Relaxed structures: Ir3Sn4

Films of Ir3Sn4 with (10-11) faces were cut to different thicknesses. Each has the bulk's composition, and bare surfaces. The in-plane lattice was held at the bulk's, and all atoms relaxed.

The (10-11) surface of Ir3Sn4 (R-3m), 3.6 Å film, relaxed in r2SCAN:
7
Lattice="9.7518 0.0052 0 -0.8939 4.0733 0 0 0 15.7092" pbc="T T F"
Sn 5.161 3.267 6.836
Sn 1.856 0.407 7.212
Ir 6.938 1.523 7.775
Ir 0.001 2.135 7.855
Ir 2.816 2.753 7.934
Sn 7.898 3.868 8.498
Sn 4.593 1.008 8.874

The (10-11) surface of Ir3Sn4 (R-3m), 3.6 Å film, relaxed in PBEsol:
7
Lattice="9.7014 0.0001 0 -0.8914 4.062 0 0 0 15.7092" pbc="T T F"
Sn 5.148 3.258 6.843
Sn 1.839 0.404 7.171
Ir 6.916 1.518 7.798
Ir 0 2.129 7.855
Ir 2.785 2.74 7.911
Sn 7.862 3.854 8.538
Sn 4.553 0.999 8.866

The (10-11) surface of Ir3Sn4 (R-3m), 7.1 Å film, relaxed in r2SCAN:
14
Lattice="9.7518 0.0052 0 -0.8939 4.0733 0 0 0 19.2818" pbc="T T F"
Sn 1.588 0.348 6.949
Sn 5.414 3.323 6.949
Ir 2.7 2.727 7.48
Ir -0.126 2.107 7.937
Ir 7.053 1.548 8.222
Sn 4.37 0.959 8.53
Sn 8.093 3.911 9.318
Sn 1.662 2.5 9.964
Sn 6.279 1.378 10.752
Ir 3.596 0.789 11.06
Ir 1.023 0.225 11.345
Ir 7.055 3.683 11.801
Sn 9.061 1.988 12.333
Sn 4.341 3.087 12.332

The (10-11) surface of Ir3Sn4 (R-3m), 7.1 Å film, relaxed in PBEsol:
14
Lattice="9.7014 0.0001 0 -0.8914 4.062 0 0 0 19.2818" pbc="T T F"
Sn 1.582 0.347 6.962
Sn 5.389 3.311 6.967
Ir 2.684 2.718 7.486
Ir -0.122 2.102 7.943
Ir 7.025 1.542 8.219
Sn 4.346 0.954 8.537
Sn 8.043 3.894 9.312
Sn 1.658 2.493 9.97
Sn 6.247 1.371 10.745
Ir 3.568 0.783 11.063
Ir 1.013 0.222 11.338
Ir 7.017 3.669 11.796
Sn 9.011 1.977 12.32
Sn 4.312 3.075 12.315

The (10-11) surface of Ir3Sn4 (R-3m), 10.7 Å film, relaxed in r2SCAN:
21
Lattice="9.7518 0.0052 0 -0.8939 4.0733 0 0 0 22.8543" pbc="T T F"
Sn 1.63 0.358 6.936
Sn 5.387 3.317 6.972
Ir 2.701 2.727 7.54
Ir -0.084 2.116 7.922
Ir 7.063 1.55 8.182
Sn 4.387 0.963 8.545
Sn 8.109 3.914 9.233
Sn 1.554 2.476 10.047
Sn 6.359 1.395 10.722
Ir 3.563 0.782 11.068
Ir 0.896 0.197 11.427
Ir 7.087 3.69 11.787
Sn 4.292 3.076 12.133
Sn 9.096 1.996 12.807
Sn 2.542 0.558 13.621
Sn 6.263 3.509 14.31
Ir 3.587 2.922 14.673
Ir 0.983 2.35 14.933
Ir 7.95 1.744 15.314
Sn 0.162 0.036 15.918
Sn 5.263 1.155 15.882

The (10-11) surface of Ir3Sn4 (R-3m), 10.7 Å film, relaxed in PBEsol:
21
Lattice="9.7014 0.0001 0 -0.8914 4.062 0 0 0 22.8543" pbc="T T F"
Sn 1.623 0.356 6.943
Sn 5.367 3.307 6.998
Ir 2.683 2.718 7.55
Ir -0.083 2.111 7.923
Ir 7.038 1.544 8.189
Sn 4.362 0.957 8.56
Sn 8.068 3.899 9.238
Sn 1.547 2.468 10.051
Sn 6.329 1.389 10.724
Ir 3.535 0.776 11.072
Ir 0.891 0.196 11.427
Ir 7.058 3.678 11.783
Sn 4.264 3.064 12.13
Sn 9.046 1.985 12.803
Sn 2.524 0.554 13.616
Sn 6.231 3.496 14.295
Ir 3.555 2.909 14.665
Ir 0.974 2.343 14.931
Ir 7.909 1.736 15.305
Sn 0.16 0.035 15.911
Sn 5.225 1.147 15.856
